Crystal record: Ga4Pb (I4/m)

Ga4Pb was derived from Al4Si (I4/m) by replacing Si by Pb, then replacing Al by Ga.

How was it computed?
r2SCAN: meta-GGA DFT (our DFT code), gave the structure
HSE06: hybrid DFT (our DFT code), relaxed for itself
PBEsol: plane-wave DFT (our DFT code), relaxed for itself

Computing times, on virtual CPUs of a shared AMD EPYC server
Method | k-points | One run
r2SCAN (our DFT code) | 9×9×9 | 49 s on 1 CPU
PBEsol (our DFT code) | 9×9×9 | 26 s on 1 CPU
r2SCAN+rVV10 (VASP) | 9×9×9 | not given
HSE06 (our DFT code) | 7×7×7 | 85 s on 4 CPUs
One run is the wall time to compute the 5-atom cell from scratch, at fixed geometry with those k-points, plus any analysis of its bands, orbitals and charges, which differs between methods.

The cell's proportions changed by 57% as it relaxed. HSE06 tends to make a metal's bands too wide and its moments too large, so a GGA is often nearer to measurement. The density of states is a broadened average over interpolated bands, and can be 20% or more from the value at the Fermi level itself.

What does the calculation predict?
Property | r2SCAN | HSE06 | PBEsol
Formation energy (eV/atom) | 0.144 | 0.077 | 0.045
Volume per atom (Å³) | 20.75 | 21.02 | 20.36
Bulk modulus (GPa) | n/a | n/a | 54
Density of states at E_F (states/eV per atom) | 0.39 | 0.37 | 0.40

It has no band gap in r2SCAN, and the states at the Fermi level are mainly Ga p. It has none in HSE06 either. With 12×12×12 k-points in place of 9×9×9, r2SCAN gives a density of states at E_F of 0.43 states/eV per atom. Local-orbital optB88-vdW in the program CP2K disagrees on the volume per atom, giving 22.89 Å³.

What is known of its stability?
At 0 K, r2SCAN finds no imaginary vibration at the zone centre, though local-orbital optB88-vdW in the program CP2K finds it unstable against strain. In r2SCAN it is unstable against its elements.

Where are the atoms?
The crystal is tetragonal (I4/m). Its primitive cell in JSON:
{"lattice_angstrom": [[-4.0219, 4.0219, 1.6033], [4.0219, -4.0219, 1.6033], [4.0219, 4.0219, -1.6033]], "species": ["Ga", "Ga", "Ga", "Ga", "Pb"], "fractional": [[0.1526, 0.3621, 0.5147], [0.8474, 0.6379, 0.4853], [0.6379, 0.1526, 0.7905], [0.3621, 0.8474, 0.2095], [0.0, 0.0, 0.0]]}